Relaxed structures: NbSiC2

Films of NbSiC2 with (11-20) faces were cut to different thicknesses. Each has the bulk's composition, and bare surfaces. Indices refer to the conventional cell of the ordered crystal (R3m). The in-plane lattice was held at the bulk's, and all atoms relaxed.

NbSiC2 (R3m), relaxed in PBE (Quantum ESPRESSO):
{"group": "R3m", "cell": {"a": 3.207, "c": 16.702}, "sites": [["C", "3a", 0, 0, 0.5093], ["C", "3a", 0, 0, 0.9918], ["Nb", "3a", 0, 0, 0.1225], ["Si", "3a", 0, 0, 0.6264]]}

The (11-20) surface of NbSiC2 (R3m), 4.8 Å film, relaxed in PBE (Quantum ESPRESSO):
12
Lattice="5.8673 -0.0001 0 -1.7522 5.2701 0 0 0 16.2069" pbc="T T F"
C 1.058 5.262 6.432
Nb 3.067 1.992 6.601
C 4.934 2.69 6.605
Si -0.533 4.453 6.848
C 0.101 0.068 8.103
Si -0.027 1.956 8.103
C 1.766 2.675 8.103
Nb 2.142 4.715 8.103
Si -0.533 4.453 9.359
Nb 3.067 1.992 9.606
C 4.934 2.69 9.602
C 1.058 5.262 9.775

The (11-20) surface of NbSiC2 (R3m), 6.4 Å film, relaxed in PBE (Quantum ESPRESSO):
16
Lattice="5.8673 -0.0001 0 -1.7522 5.2701 0 0 0 17.8104" pbc="T T F"
C 1.08 5.192 6.478
Nb 3.052 1.924 6.552
C 4.894 2.725 6.706
Si -0.538 4.483 6.856
C 1.823 2.647 8.026
C 0.128 0.072 8.094
Si 0.022 1.964 8.083
Nb 2.189 4.708 8.163
Nb 3.065 2.073 9.648
C -0.749 2.708 9.716
Si -0.854 4.599 9.728
C 2.7 0.012 9.785
Si 0.338 1.848 10.954
C 5.77 0.09 11.105
C 1.956 2.557 11.332
Nb 2.176 4.559 11.259

The (11-20) surface of NbSiC2 (R3m), 8.0 Å film, relaxed in PBE (Quantum ESPRESSO):
20
Lattice="5.8673 -0.0001 0 -1.7522 5.2701 0 0 0 19.4139" pbc="T T F"
C 1.048 5.202 6.445
Nb 3.05 1.941 6.536
C 4.897 2.701 6.712
Si -0.554 4.466 6.879
C 1.856 2.638 8.044
C 0.13 0.073 8.137
Si 0.037 1.967 8.111
Nb 2.175 4.692 8.073
Nb 3.068 2.043 9.707
C -0.743 2.668 9.707
Si -0.804 4.6 9.707
C 1.015 5.252 9.707
C 0.13 0.073 11.277
Si 0.037 1.967 11.303
Nb 2.175 4.692 11.34
C 1.856 2.638 11.37
Si -0.554 4.466 12.535
C 4.897 2.701 12.701
Nb 3.05 1.941 12.878
C 1.048 5.202 12.969

The (11-20) surface of NbSiC2 (R3m), 9.6 Å film, relaxed in PBE (Quantum ESPRESSO):
24
Lattice="5.8673 -0.0001 0 -1.7522 5.2701 0 0 0 21.0174" pbc="T T F"
C 1.028 5.214 6.423
Nb 3.037 1.952 6.514
C 4.885 2.691 6.752
Si -0.548 4.458 6.912
C 1.823 2.648 8.012
Si 0.032 1.952 8.14
Nb 2.167 4.694 8.055
C 0.132 0.063 8.17
Nb 3.073 2.025 9.611
C -0.743 2.677 9.747
Si -0.78 4.604 9.734
C 1.062 5.231 9.731
C 0.133 0.041 11.271
Si 0.096 1.969 11.284
C 1.938 2.596 11.286
Nb 2.197 4.66 11.407
C -0.744 2.698 12.848
Si -0.845 4.587 12.878
C 2.699 0.012 13.005
Nb 3.043 2.059 12.962
Si 0.328 1.822 14.106
C 5.761 0.056 14.266
Nb 2.161 4.587 14.503
C 1.904 2.579 14.594
